Relaxed structures: MoB3

In MoB3, one B atom in 24 was replaced by S or Ga. All runs used one cell of 32 atoms, in which the atoms and the lattice relaxed.

MoB3 (R-3m), relaxed in HISS:
{"group": "R-3m", "cell": {"a": 5.172, "c": 9.233}, "sites": [["B", "18f", 0, 0.3346, 0], ["Mo", "6c", 0, 0, 0.1649]]}

S substituting for B in MoB3 (R-3m), 1 in 24, relaxed in r2SCAN:
32
Lattice="-5.2339 3.0016 -3.1642 5.2339 3.0016 -3.1642 0 -6.0616 -3.2207" pbc="T T T"
Mo 0.022 -0.087 -8.048
B -1.82 -0.156 -6.496
B -3.471 -3.051 -6.383
B -0.862 -1.547 -6.38
B 0.878 -1.53 -6.407
B 1.747 -0.042 -6.414
S -0.865 1.472 -6.357
B 0.988 1.472 -6.357
B -1.75 -3.054 -6.333
B 1.747 2.986 -6.299
B -0.862 4.49 -6.334
B 0.878 4.473 -6.307
Mo 2.572 -1.573 -4.956
Mo 0.003 -3.042 -4.798
Mo -2.608 -1.538 -4.816
Mo 2.626 1.48 -4.733
Mo 0.022 3.03 -4.666
Mo -2.662 1.515 -4.593
B -0.882 -4.549 -3.264
B 0.875 -4.544 -3.224
B -1.733 -3.041 -3.208
B 1.725 -3.018 -3.18
B -0.862 -1.53 -3.192
B 0.883 -1.53 -3.192
B -1.733 -0.019 -3.177
B 1.725 -0.042 -3.205
B 0.875 1.484 -3.161
B 1.763 2.992 -3.166
B 3.484 2.995 -3.216
B 3.414 0.098 -3.053
B -0.882 1.489 -3.121
Mo 0.003 -0.018 -1.587

S substituting for B in MoB3 (R-3m), 1 in 24, relaxed in PBEsol:
32
Lattice="-5.2359 3.0038 -3.1231 5.2359 3.0038 -3.1231 0 -6.0513 -3.165" pbc="T T T"
Mo 0.024 -0.071 -7.918
B -1.82 -0.144 -6.389
B -3.473 -3.038 -6.291
B -0.861 -1.537 -6.283
B 0.879 -1.521 -6.305
B 1.749 -0.038 -6.317
S -0.856 1.48 -6.267
B 0.99 1.48 -6.267
B -0.861 4.497 -6.251
B -1.752 -3.042 -6.245
B 1.749 2.998 -6.217
B 0.879 4.481 -6.23
Mo 2.573 -1.553 -4.852
Mo 0.001 -3.034 -4.718
Mo -2.608 -1.526 -4.737
Mo 2.628 1.482 -4.674
Mo -2.663 1.509 -4.559
Mo 0.024 3.031 -4.616
B -0.883 -4.54 -3.205
B 0.875 -4.535 -3.171
B -1.733 -3.038 -3.157
B 1.72 -0.032 -3.158
B 3.484 2.999 -3.166
B 1.72 -3.016 -3.13
B -0.862 -1.524 -3.144
B 0.873 -1.524 -3.144
B -1.733 -0.01 -3.131
B -0.883 1.493 -3.084
B 0.875 1.487 -3.117
B 1.763 2.995 -3.121
B 3.416 0.101 -3.022
Mo 0.001 -0.014 -1.57

S substituting for B in MoB3 (R-3m), 1 in 24, relaxed in HSE06:
32
Lattice="-5.2226 2.9963 -3.1306 5.2226 2.9963 -3.1306 0 -6.0438 -3.1797" pbc="T T T"
Mo 0.022 -0.076 -7.944
B -1.818 -0.15 -6.42
B -3.464 -3.037 -6.306
B -1.744 -3.04 -6.258
B -0.858 -1.538 -6.301
B 0.876 -1.523 -6.332
B 1.742 -0.039 -6.34
S -0.87 1.473 -6.286
B 0.977 1.473 -6.286
B -0.858 4.484 -6.27
B 1.742 2.985 -6.232
B 0.876 4.468 -6.239
Mo 2.571 -1.566 -4.898
Mo -2.602 -1.528 -4.755
Mo 0.006 -3.03 -4.739
Mo 2.62 1.477 -4.686
Mo 0.022 3.021 -4.628
Mo -2.652 1.515 -4.543
B -0.88 -4.536 -3.227
B 0.873 -4.531 -3.184
B -1.729 -3.032 -3.172
B -0.859 -1.524 -3.155
B 0.881 -1.524 -3.155
B 1.718 -0.039 -3.171
B 3.478 2.989 -3.182
B 1.718 -3.008 -3.14
B -1.729 -0.016 -3.138
B -0.88 1.489 -3.083
B 0.873 1.484 -3.126
B 1.759 2.986 -3.134
B 3.404 0.099 -3.021
Mo 0.006 -0.018 -1.571

S substituting for B in MoB3 (R-3m), 1 in 24, relaxed in HISS:
32
Lattice="-5.1985 2.9828 -3.1242 5.1985 2.9828 -3.1242 0 -6.0169 -3.1735" pbc="T T T"
Mo 0.021 -0.075 -7.927
B -1.811 -0.149 -6.409
B -3.448 -3.023 -6.291
B -0.853 -1.531 -6.287
B 0.871 -1.516 -6.322
B 1.733 -0.038 -6.328
S -0.872 1.466 -6.273
B 0.967 1.466 -6.273
B -0.853 4.463 -6.259
B -1.735 -3.026 -6.244
B 1.733 2.97 -6.218
B 0.871 4.448 -6.224
Mo 2.561 -1.561 -4.893
Mo 0.009 -3.015 -4.732
Mo -2.591 -1.521 -4.744
Mo 2.607 1.469 -4.678
Mo 0.021 3.007 -4.619
Mo -2.637 1.51 -4.528
B -0.875 -4.516 -3.223
B 0.869 -4.512 -3.178
B -1.721 -3.016 -3.167
B 1.712 -0.041 -3.164
B 3.464 2.974 -3.178
B 1.712 -2.993 -3.133
B -0.855 -1.517 -3.149
B 0.88 -1.517 -3.149
B -1.721 -0.018 -3.13
B -0.875 1.482 -3.075
B 0.869 1.478 -3.119
B 1.751 2.972 -3.131
B 3.387 0.097 -3.013
Mo 0.009 -0.019 -1.566

Ga substituting for B in MoB3 (R-3m), 1 in 24, relaxed in r2SCAN:
32
Lattice="-5.3174 3.0137 -3.1133 5.3174 3.0137 -3.1133 0 -6.0831 -3.1675" pbc="T T T"
Mo 0.05 -0.117 -7.902
B -1.918 -0.205 -6.391
B 1.789 -3.066 -6.261
B 3.539 -3.053 -6.269
B -0.881 -1.552 -6.284
B 0.895 -1.528 -6.257
B 1.825 -0.06 -6.272
Ga -0.795 1.479 -6.254
B 1.117 1.479 -6.254
B 4.433 -1.556 -6.246
B 3.567 -0.053 -6.249
B -0.881 4.51 -6.224
Mo -0.029 -3.06 -4.732
Mo -2.635 -1.566 -4.723
Mo 2.588 -1.543 -4.711
Mo -2.729 1.488 -4.683
Mo 2.682 1.51 -4.672
Mo 0.05 3.076 -4.606
B 0.867 -4.581 -3.16
B 1.714 -3.073 -3.151
B -0.885 -1.535 -3.14
B 0.861 -1.535 -3.14
B -3.493 0.004 -3.122
B -1.75 -0.003 -3.145
B 1.714 0.004 -3.13
B -4.423 1.473 -3.137
B -0.885 1.5 -3.148
B 0.867 1.511 -3.121
B -3.529 3.01 -3.134
B -1.778 2.997 -3.125
B 3.399 0.15 -3.003
Mo -0.029 -0.009 -1.549

Ga substituting for B in MoB3 (R-3m), 1 in 24, relaxed in PBEsol:
32
Lattice="-5.3147 3.0096 -3.0788 5.3147 3.0096 -3.0788 0 -6.0759 -3.1335" pbc="T T T"
Mo 0.053 -0.119 -7.814
B -1.918 -0.208 -6.337
B 1.789 -3.063 -6.189
B 3.537 -3.052 -6.197
B 4.43 -1.554 -6.176
B -0.878 -1.548 -6.215
B 0.895 -1.526 -6.185
B 1.824 -0.062 -6.205
B 3.565 -0.054 -6.178
Ga -0.793 1.477 -6.185
B 1.115 1.477 -6.185
B -0.878 4.502 -6.155
Mo -0.031 -3.058 -4.677
Mo -2.634 -1.563 -4.674
Mo 2.587 -1.542 -4.658
Mo -2.728 1.486 -4.633
Mo 2.681 1.506 -4.617
Mo 0.053 3.072 -4.556
B 0.868 -4.574 -3.126
B 1.711 -3.069 -3.115
B -0.885 -1.533 -3.106
B 0.857 -1.533 -3.106
B -3.491 0.005 -3.086
B -1.75 -0.003 -3.113
B 1.711 0.002 -3.097
B -4.42 1.47 -3.106
B -0.885 1.498 -3.115
B 0.868 1.508 -3.086
B -3.526 3.006 -3.102
B -1.777 2.996 -3.094
B 3.397 0.151 -2.955
Mo -0.031 -0.008 -1.536

Ga substituting for B in MoB3 (R-3m), 1 in 24, relaxed in HSE06:
32
Lattice="-5.3077 3.0064 -3.0832 5.3077 3.0064 -3.0832 0 -6.0676 -3.1362" pbc="T T T"
Mo 0.052 -0.118 -7.823
B -1.92 -0.207 -6.337
B 1.786 -3.058 -6.197
B 3.536 -3.046 -6.204
B 4.426 -1.553 -6.183
B -0.876 -1.546 -6.22
B 0.892 -1.524 -6.193
B 1.824 -0.059 -6.211
B 3.56 -0.052 -6.187
Ga -0.791 1.476 -6.193
B 1.117 1.476 -6.193
B -0.876 4.498 -6.166
Mo -0.032 -3.052 -4.683
Mo -2.632 -1.562 -4.677
Mo 2.583 -1.539 -4.662
Mo -2.725 1.484 -4.64
Mo 2.676 1.507 -4.625
Mo 0.052 3.07 -4.562
B 0.864 -4.569 -3.128
B 1.71 -3.065 -3.119
B -0.884 -1.531 -3.11
B 0.859 -1.531 -3.11
B -3.484 0.005 -3.092
B -1.748 -0.003 -3.116
B 1.71 0.004 -3.101
B -4.416 1.469 -3.11
B -0.882 1.498 -3.119
B 0.864 1.508 -3.091
B -3.522 3.004 -3.105
B -1.772 2.991 -3.098
B 3.388 0.152 -2.965
Mo -0.032 -0.009 -1.536

Ga substituting for B in MoB3 (R-3m), 1 in 24, relaxed in HISS:
32
Lattice="-5.2837 2.9953 -3.0747 5.2837 2.9953 -3.0747 0 -6.0425 -3.1249" pbc="T T T"
Mo 0.051 -0.114 -7.799
B -1.909 -0.199 -6.311
B 1.777 -3.045 -6.178
B 3.521 -3.032 -6.183
B -0.873 -1.538 -6.2
B 0.888 -1.517 -6.174
B 4.406 -1.545 -6.164
B 1.815 -0.056 -6.191
B 3.543 -0.048 -6.169
Ga -0.788 1.472 -6.175
B 1.11 1.472 -6.175
B -0.873 4.482 -6.149
Mo -0.031 -3.038 -4.669
Mo -2.621 -1.555 -4.664
Mo 2.573 -1.53 -4.647
Mo -2.711 1.478 -4.628
Mo 2.663 1.503 -4.61
Mo 0.051 3.058 -4.55
B 0.86 -4.55 -3.118
B 1.704 -3.052 -3.11
B -0.882 -1.524 -3.1
B 0.856 -1.524 -3.1
B -3.468 0.004 -3.083
B -1.741 -0.003 -3.106
B 1.704 0.005 -3.09
B -4.396 1.465 -3.1
B -0.878 1.493 -3.11
B 0.86 1.503 -3.081
B -3.507 2.993 -3.097
B -1.763 2.98 -3.091
B 3.375 0.147 -2.964
Mo -0.031 -0.009 -1.53
